Relaxed structures: Hf4SnSe8Te2

In Hf4SnSe8Te2, one Te atom in 6 (site 1 of 2) was replaced by As, Br or Sb. All runs used one cell of 45 atoms, in which the atoms and the lattice relaxed.

Hf4SnSe8Te2 (P3m1), relaxed in r2SCAN+D3(BJ):
{"group": "P3m1", "cell": {"a": 3.806, "c": 31.731}, "sites": [["Hf", "1a", 0, 0, 0.2008], ["Hf", "1a", 0, 0, 0.3952], ["Hf", "1a", 0, 0, 0.5879], ["Hf", "1a", 0, 0, 0.811], ["Se", "1b", "1/3", "2/3", 0.0548], ["Se", "1b", "1/3", "2/3", 0.2492], ["Se", "1b", "1/3", "2/3", 0.4436], ["Se", "1b", "1/3", "2/3", 0.8578], ["Se", "1c", "2/3", "1/3", 0.1525], ["Se", "1c", "2/3", "1/3", 0.3469], ["Se", "1c", "2/3", "1/3", 0.541], ["Se", "1c", "2/3", "1/3", 0.9552], ["Sn", "1a", 0, 0, 0.005], ["Te", "1b", "1/3", "2/3", 0.6463], ["Te", "1c", "2/3", "1/3", 0.7526]]}

Hf4SnSe8Te2 (P3m1), relaxed in rVV10:
{"group": "P3m1", "cell": {"a": 3.858, "c": 31.661}, "sites": [["Hf", "1a", 0, 0, 0.1887], ["Hf", "1a", 0, 0, 0.4126], ["Hf", "1a", 0, 0, 0.6051], ["Hf", "1a", 0, 0, 0.7991], ["Se", "1b", "1/3", "2/3", 0.0462], ["Se", "1b", "1/3", "2/3", 0.4603], ["Se", "1b", "1/3", "2/3", 0.6542], ["Se", "1b", "1/3", "2/3", 0.8483], ["Se", "1c", "2/3", "1/3", 0.141], ["Se", "1c", "2/3", "1/3", 0.5557], ["Se", "1c", "2/3", "1/3", 0.7497], ["Se", "1c", "2/3", "1/3", 0.9432], ["Sn", "1a", 0, 0, 0.9946], ["Te", "1b", "1/3", "2/3", 0.2483], ["Te", "1c", "2/3", "1/3", 0.353]]}

Hf4SnSe8Te2 (P3m1), relaxed in HSE06+D3(BJ):
{"group": "P3m1", "cell": {"a": 3.755, "c": 30.428}, "sites": [["Hf", "1a", 0, 0, 0.1904], ["Hf", "1a", 0, 0, 0.4103], ["Hf", "1a", 0, 0, 0.6041], ["Hf", "1a", 0, 0, 0.7994], ["Se", "1b", "1/3", "2/3", 0.0475], ["Se", "1b", "1/3", "2/3", 0.4599], ["Se", "1b", "1/3", "2/3", 0.6549], ["Se", "1b", "1/3", "2/3", 0.8503], ["Se", "1c", "2/3", "1/3", 0.1408], ["Se", "1c", "2/3", "1/3", 0.5531], ["Se", "1c", "2/3", "1/3", 0.7485], ["Se", "1c", "2/3", "1/3", 0.9442], ["Sn", "1a", 0, 0, 0.9958], ["Te", "1b", "1/3", "2/3", 0.2513], ["Te", "1c", "2/3", "1/3", 0.3494]]}

As substituting for Te (site 1 of 2) in Hf4SnSe8Te2 (P3m1), 1 in 6, relaxed in r2SCAN+D3(BJ):
{"group": "P31m", "cell": {"a": 6.564, "c": 31.662}, "sites": [["As", "1a", 0, 0, 0.7572], ["Hf", "3c", 0, 0.3196, 0.8087], ["Hf", "3c", 0, 0.3333, 0.2007], ["Hf", "3c", 0, 0.3333, 0.396], ["Hf", "3c", 0, 0.3336, 0.5896], ["Se", "1a", 0, 0, 0.1521], ["Se", "1a", 0, 0, 0.3474], ["Se", "1a", 0, 0, 0.5423], ["Se", "1a", 0, 0, 0.9539], ["Se", "2b", "1/3", "2/3", 0.1521], ["Se", "2b", "1/3", "2/3", 0.3474], ["Se", "2b", "1/3", "2/3", 0.5423], ["Se", "2b", "1/3", "2/3", 0.9539], ["Se", "3c", 0, 0.6581, 0.8565], ["Se", "3c", 0, 0.6667, 0.2494], ["Se", "3c", 0, "2/3", 0.4447], ["Se", "3c", 0, 0.6667, 0.054], ["Sn", "3c", 0, 0.3332, 0.0039], ["Te", "2b", "1/3", "2/3", 0.75], ["Te", "3c", 0, 0.6681, 0.6485]]}

As substituting for Te (site 1 of 2) in Hf4SnSe8Te2 (P3m1), 1 in 6, relaxed in rVV10:
{"group": "P31m", "cell": {"a": 6.66, "c": 31.521}, "sites": [["As", "1a", 0, 0, 0.7561], ["Hf", "3c", 0, 0.319, 0.8087], ["Hf", "3c", 0, 0.3333, 0.2007], ["Hf", "3c", 0, 0.3333, 0.3959], ["Hf", "3c", 0, 0.3338, 0.5896], ["Se", "1a", 0, 0, 0.1511], ["Se", "1a", 0, 0, 0.3463], ["Se", "1a", 0, 0, 0.5414], ["Se", "1a", 0, 0, 0.9519], ["Se", "2b", "1/3", "2/3", 0.1511], ["Se", "2b", "1/3", "2/3", 0.3463], ["Se", "2b", "1/3", "2/3", 0.5414], ["Se", "2b", "1/3", "2/3", 0.952], ["Se", "3c", 0, 0.6578, 0.8576], ["Se", "3c", 0, 0.6666, 0.0557], ["Se", "3c", 0, 0.6667, 0.2505], ["Se", "3c", 0, 0.6667, 0.4457], ["Sn", "3c", 0, 0.3332, 0.0038], ["Te", "2b", "1/3", "2/3", 0.7492], ["Te", "3c", 0, 0.6685, 0.6496]]}

As substituting for Te (site 1 of 2) in Hf4SnSe8Te2 (P3m1), 1 in 6, relaxed in HSE06+D3(BJ):
{"group": "P31m", "cell": {"a": 6.475, "c": 30.323}, "sites": [["As", "1a", 0, 0, 0.7525], ["Hf", "3c", 0, 0.3201, 0.8071], ["Hf", "3c", 0, 0.3333, 0.2004], ["Hf", "3c", 0, 0.3333, 0.3968], ["Hf", "3c", 0, 0.3341, 0.5916], ["Se", "1a", 0, 0, 0.1491], ["Se", "1a", 0, 0, 0.3456], ["Se", "1a", 0, 0, 0.5416], ["Se", "1a", 0, 0, 0.9509], ["Se", "2b", "1/3", "2/3", 0.1491], ["Se", "2b", "1/3", "2/3", 0.3456], ["Se", "2b", "1/3", "2/3", 0.5415], ["Se", "2b", "1/3", "2/3", 0.951], ["Se", "3c", 0, 0.6583, 0.8577], ["Se", "3c", 0, 0.6667, 0.2518], ["Se", "3c", 0, 0.6667, 0.0549], ["Se", "3c", 0, 0.6667, 0.4482], ["Sn", "3c", 0, 0.3332, 0.0029], ["Te", "2b", "1/3", "2/3", 0.7463], ["Te", "3c", 0, 0.6695, 0.6532]]}

Br substituting for Te (site 1 of 2) in Hf4SnSe8Te2 (P3m1), 1 in 6, relaxed in r2SCAN+D3(BJ):
{"group": "P31m", "cell": {"a": 6.575, "c": 31.697}, "sites": [["Br", "1a", 0, 0, 0.7596], ["Hf", "3c", 0, 0.3333, 0.3954], ["Hf", "3c", 0, 0.3333, 0.2006], ["Hf", "3c", 0, 0.3336, 0.5884], ["Hf", "3c", 0, 0.3485, 0.8109], ["Se", "1a", 0, 0, 0.1521], ["Se", "1a", 0, 0, 0.3469], ["Se", "1a", 0, 0, 0.5414], ["Se", "1a", 0, 0, 0.9542], ["Se", "2b", "1/3", "2/3", 0.1521], ["Se", "2b", "1/3", "2/3", 0.3469], ["Se", "2b", "1/3", "2/3", 0.5414], ["Se", "2b", "1/3", "2/3", 0.9541], ["Se", "3c", 0, 0.6667, 0.2491], ["Se", "3c", 0, 0.6667, 0.444], ["Se", "3c", 0, 0.6667, 0.0541], ["Se", "3c", 0, 0.6726, 0.8579], ["Sn", "3c", 0, 0.3334, 0.0042], ["Te", "2b", "1/3", "2/3", 0.7511], ["Te", "3c", 0, 0.6674, 0.647]]}

Br substituting for Te (site 1 of 2) in Hf4SnSe8Te2 (P3m1), 1 in 6, relaxed in rVV10:
{"group": "P31m", "cell": {"a": 6.666, "c": 31.629}, "sites": [["Br", "1a", 0, 0, 0.7587], ["Hf", "3c", 0, 0.3333, 0.3951], ["Hf", "3c", 0, 0.3333, 0.2007], ["Hf", "3c", 0, 0.3337, 0.5879], ["Hf", "3c", 0, 0.35, 0.8111], ["Se", "1a", 0, 0, 0.1513], ["Se", "1a", 0, 0, 0.3458], ["Se", "1a", 0, 0, 0.5401], ["Se", "1a", 0, 0, 0.9528], ["Se", "2b", "1/3", "2/3", 0.1513], ["Se", "2b", "1/3", "2/3", 0.3458], ["Se", "2b", "1/3", "2/3", 0.5401], ["Se", "2b", "1/3", "2/3", 0.9527], ["Se", "3c", 0, 0.6667, 0.2502], ["Se", "3c", 0, 0.6667, 0.4447], ["Se", "3c", 0, 0.6667, 0.0562], ["Se", "3c", 0, 0.6732, 0.8589], ["Sn", "3c", 0, 0.3335, 0.0046], ["Te", "2b", "1/3", "2/3", 0.7502], ["Te", "3c", 0, 0.6677, 0.6477]]}

Br substituting for Te (site 1 of 2) in Hf4SnSe8Te2 (P3m1), 1 in 6, relaxed in HSE06+D3(BJ):
{"group": "P31m", "cell": {"a": 6.485, "c": 30.458}, "sites": [["Br", "1a", 0, 0, 0.7565], ["Hf", "3c", 0, 0.3333, 0.3957], ["Hf", "3c", 0, 0.3333, 0.2003], ["Hf", "3c", 0, 0.3339, 0.5895], ["Hf", "3c", 0, 0.347, 0.8101], ["Se", "1a", 0, 0, 0.1493], ["Se", "1a", 0, 0, 0.3448], ["Se", "1a", 0, 0, 0.54], ["Se", "1a", 0, 0, 0.952], ["Se", "2b", "1/3", "2/3", 0.1493], ["Se", "2b", "1/3", "2/3", 0.3448], ["Se", "2b", "1/3", "2/3", 0.5399], ["Se", "2b", "1/3", "2/3", 0.9519], ["Se", "3c", 0, 0.6667, 0.0555], ["Se", "3c", 0, 0.6667, 0.2513], ["Se", "3c", 0, 0.6667, 0.4468], ["Se", "3c", 0, 0.6726, 0.8597], ["Sn", "3c", 0, 0.3335, 0.0038], ["Te", "2b", "1/3", "2/3", 0.7479], ["Te", "3c", 0, 0.6678, 0.6505]]}

Sb substituting for Te (site 1 of 2) in Hf4SnSe8Te2 (P3m1), 1 in 6, relaxed in r2SCAN+D3(BJ):
{"group": "P31m", "cell": {"a": 6.57, "c": 31.789}, "sites": [["Hf", "3c", 0, 0.3271, 0.811], ["Hf", "3c", 0, 0.3333, 0.201], ["Hf", "3c", 0, 0.3333, 0.3954], ["Hf", "3c", 0, 0.3334, 0.5881], ["Sb", "1a", 0, 0, 0.7494], ["Se", "1a", 0, 0, 0.1526], ["Se", "1a", 0, 0, 0.347], ["Se", "1a", 0, 0, 0.5411], ["Se", "1a", 0, 0, 0.9552], ["Se", "2b", "1/3", "2/3", 0.1526], ["Se", "2b", "1/3", "2/3", 0.347], ["Se", "2b", "1/3", "2/3", 0.5411], ["Se", "2b", "1/3", "2/3", 0.9553], ["Se", "3c", 0, 0.6623, 0.8578], ["Se", "3c", 0, 0.6667, 0.2495], ["Se", "3c", 0, 0.6667, 0.4439], ["Se", "3c", 0, 0.6667, 0.0549], ["Sn", "3c", 0, 0.3333, 0.0051], ["Te", "2b", "1/3", "2/3", 0.7516], ["Te", "3c", 0, 0.6671, 0.6466]]}

Sb substituting for Te (site 1 of 2) in Hf4SnSe8Te2 (P3m1), 1 in 6, relaxed in rVV10:
{"group": "P31m", "cell": {"a": 6.66, "c": 31.737}, "sites": [["Hf", "3c", 0, 0.3269, 0.8115], ["Hf", "3c", 0, 0.3333, 0.2011], ["Hf", "3c", 0, 0.3333, 0.395], ["Hf", "3c", 0, 0.3334, 0.5875], ["Sb", "1a", 0, 0, 0.7484], ["Se", "1a", 0, 0, 0.1518], ["Se", "1a", 0, 0, 0.3458], ["Se", "1a", 0, 0, 0.5397], ["Se", "1a", 0, 0, 0.9539], ["Se", "2b", "1/3", "2/3", 0.1518], ["Se", "2b", "1/3", "2/3", 0.3458], ["Se", "2b", "1/3", "2/3", 0.5396], ["Se", "2b", "1/3", "2/3", 0.9539], ["Se", "3c", 0, 0.6619, 0.8591], ["Se", "3c", 0, 0.6667, 0.2505], ["Se", "3c", 0, 0.6667, 0.057], ["Se", "3c", 0, 0.6667, 0.4445], ["Sn", "3c", 0, 0.3333, 0.0055], ["Te", "2b", "1/3", "2/3", 0.7509], ["Te", "3c", 0, 0.6671, 0.6471]]}

Sb substituting for Te (site 1 of 2) in Hf4SnSe8Te2 (P3m1), 1 in 6, relaxed in HSE06+D3(BJ):
{"group": "P31m", "cell": {"a": 6.477, "c": 30.494}, "sites": [["Hf", "3c", 0, 0.3274, 0.8096], ["Hf", "3c", 0, 0.3333, 0.2007], ["Hf", "3c", 0, 0.3333, 0.3961], ["Hf", "3c", 0, 0.3335, 0.5899], ["Sb", "1a", 0, 0, 0.7454], ["Se", "1a", 0, 0, 0.1497], ["Se", "1a", 0, 0, 0.3451], ["Se", "1a", 0, 0, 0.5402], ["Se", "1a", 0, 0, 0.9525], ["Se", "2b", "1/3", "2/3", 0.1497], ["Se", "2b", "1/3", "2/3", 0.3451], ["Se", "2b", "1/3", "2/3", 0.5401], ["Se", "2b", "1/3", "2/3", 0.9526], ["Se", "3c", 0, 0.6621, 0.8592], ["Se", "3c", 0, 0.6667, 0.2517], ["Se", "3c", 0, 0.6667, 0.4471], ["Se", "3c", 0, 0.6667, 0.056], ["Sn", "3c", 0, 0.3332, 0.0042], ["Te", "2b", "1/3", "2/3", 0.7478], ["Te", "3c", 0, 0.6677, 0.651]]}
